Relaxed structures: Al2O3

In Al2O3, one O atom in 18 (site 2 of 3) was replaced by N or Cl. All runs used one cell of 30 atoms, in which the atoms and the lattice relaxed.

N substituting for O (site 2 of 3) in Al2O3 (C2/m), 1 in 18, spin-polarized, relaxed in PBEsol (VASP):
30
Lattice="1.3674 2.9331 -5.44 4.5938 1.4663 5.453 5.9611 -4.3993 0.0133" pbc="T T T"
O 6.909 0.002 -3.943
Al 2.82 1.474 -3.713
O 4.649 1.485 -3.089
O 2.657 -0.001 -2.352
O 8.645 -1.475 -2.343
Al 4.473 -0.001 -1.722
Al 4.522 2.931 -1.716
O 6.363 -2.944 -1.382
N 6.35 0.001 -1.437
Al 7.34 -1.497 -1.103
Al 1.345 0.002 -1.114
Al 7.344 1.496 -1.104
O 4.173 -1.48 -0.572
O 10.17 0.004 -0.563
O 4.167 1.477 -0.58
O 7.72 -1.486 0.615
O 1.747 0.01 0.597
O 7.73 1.475 0.615
Al 4.604 -1.464 1.136
Al 4.616 1.469 1.122
Al 10.571 -0.005 1.153
O 5.567 -0.001 1.383
O 5.559 2.932 1.42
Al 7.42 -0.006 1.728
Al 7.426 -2.935 1.761
O 9.242 -0.015 2.363
O 3.308 1.463 2.365
O 7.279 -1.456 3.094
Al 9.112 -1.464 3.736
O 5.005 0.012 4.039

Cl substituting for O (site 2 of 3) in Al2O3 (C2/m), 1 in 18, relaxed in PBEsol (VASP):
30
Lattice="1.4146 2.9525 -5.5782 4.6134 1.4782 5.5572 6.031 -4.4347 -0.0245" pbc="T T T"
O 6.993 0.009 -4.191
Al 2.809 1.503 -3.821
O 4.698 1.46 -3.169
O 8.795 -1.483 -2.497
O 2.571 0.001 -2.466
Al 4.278 -0.004 -1.818
Al 4.637 2.948 -1.833
O 6.464 -2.929 -1.456
Cl 6.53 0.001 -1.436
Al 7.786 -1.79 -1.058
Al 1.3 0.002 -1.115
Al 7.805 1.791 -1.05
O 10.315 -0.002 -0.684
O 4.136 -1.503 -0.646
O 4.158 1.491 -0.649
O 1.697 0.01 0.622
O 7.849 -1.502 0.66
O 7.807 1.49 0.672
Al 4.588 -1.491 1.112
Al 10.639 0.012 1.084
Al 4.63 1.472 1.095
O 5.569 -0.023 1.37
O 5.554 2.963 1.396
Al 7.445 -0.022 1.717
Al 7.465 -2.966 1.767
O 9.322 0.032 2.388
O 3.357 1.458 2.402
O 7.386 -1.481 3.082
Al 9.246 -1.477 3.717
O 5.057 -0.03 4.126
